Relaxed structures: La4SnSe3

A uniaxial stress strained La4SnSe3 along [110]. Positive strain is tensile. Indices refer to the conventional cell of the ordered crystal (I4/mmm). The atoms and the rest of the lattice relaxed, so that the only stress is the imposed one.

La4SnSe3 (I4/mmm), relaxed in PBEsol (VASP):
{"group": "I4/mmm", "cell": {"a": 6.145, "c": 12.301}, "sites": [["La", "4c", 0, 0.5, 0], ["La", "4e", 0, 0, 0.2557], ["Se", "2b", 0, 0, 0.5], ["Se", "4d", 0, 0.5, 0.25], ["Sn", "2a", 0, 0, 0]]}

La4SnSe3 (I4/mmm), -0.75% uniaxial strain along [110], relaxed in r2SCAN (VASP):
{"group": "Fmmm", "cell": {"a": 8.76, "b": 8.869, "c": 12.488}, "sites": [["La", "8e", 0.25, 0.25, 0], ["La", "8i", 0, 0, 0.2536], ["Se", "4b", 0, 0, 0.5], ["Se", "8f", 0.25, 0.25, 0.25], ["Sn", "4a", 0, 0, 0]]}

La4SnSe3 (I4/mmm), -0.75% uniaxial strain along [110], relaxed in PBEsol (VASP):
{"group": "Fmmm", "cell": {"a": 8.626, "b": 8.733, "c": 12.304}, "sites": [["La", "8e", 0.25, 0.25, 0], ["La", "8i", 0, 0, 0.2558], ["Se", "4b", 0, 0, 0.5], ["Se", "8f", 0.25, 0.25, 0.25], ["Sn", "4a", 0, 0, 0]]}

La4SnSe3 (I4/mmm), -1.5% uniaxial strain along [110], relaxed in r2SCAN (VASP):
{"group": "Fmmm", "cell": {"a": 8.694, "b": 8.908, "c": 12.492}, "sites": [["La", "8e", 0.25, 0.25, 0], ["La", "8i", 0, 0, 0.2536], ["Se", "4b", 0, 0, 0.5], ["Se", "8f", 0.25, 0.25, 0.25], ["Sn", "4a", 0, 0, 0]]}

La4SnSe3 (I4/mmm), -1.5% uniaxial strain along [110], relaxed in PBEsol (VASP):
{"group": "Fmmm", "cell": {"a": 8.56, "b": 8.775, "c": 12.306}, "sites": [["La", "8e", 0.25, 0.25, 0], ["La", "8i", 0, 0, 0.2558], ["Se", "4b", 0, 0, 0.5], ["Se", "8f", 0.25, 0.25, 0.25], ["Sn", "4a", 0, 0, 0]]}

La4SnSe3 (I4/mmm), -2.25% uniaxial strain along [110], relaxed in r2SCAN (VASP):
{"group": "Fmmm", "cell": {"a": 8.627, "b": 8.947, "c": 12.494}, "sites": [["La", "8e", 0.25, 0.25, 0], ["La", "8i", 0, 0, 0.2537], ["Se", "4b", 0, 0, 0.5], ["Se", "8f", 0.25, 0.25, 0.25], ["Sn", "4a", 0, 0, 0]]}

La4SnSe3 (I4/mmm), -2.25% uniaxial strain along [110], relaxed in PBEsol (VASP):
{"group": "Fmmm", "cell": {"a": 8.495, "b": 8.817, "c": 12.308}, "sites": [["La", "8e", 0.25, 0.25, 0], ["La", "8i", 0, 0, 0.2558], ["Se", "4b", 0, 0, 0.5], ["Se", "8f", 0.25, 0.25, 0.25], ["Sn", "4a", 0, 0, 0]]}

La4SnSe3 (I4/mmm), -2.25% uniaxial strain along [110], other dimensions held, relaxed in r2SCAN (VASP):
{"group": "Fmmm", "cell": {"a": 8.627, "b": 8.826, "c": 12.479}, "sites": [["La", "8e", 0.25, 0.25, 0], ["La", "8i", 0, 0, 0.2541], ["Se", "4b", 0, 0, 0.5], ["Se", "8f", 0.25, 0.25, 0.25], ["Sn", "4a", 0, 0, 0]]}

La4SnSe3 (I4/mmm), -2.25% uniaxial strain along [110], other dimensions held, relaxed in PBEsol (VASP):
{"group": "Fmmm", "cell": {"a": 8.495, "b": 8.691, "c": 12.301}, "sites": [["La", "8e", 0.25, 0.25, 0], ["La", "8i", 0, 0, 0.2559], ["Se", "4b", 0, 0, 0.5], ["Se", "8f", 0.25, 0.25, 0.25], ["Sn", "4a", 0, 0, 0]]}
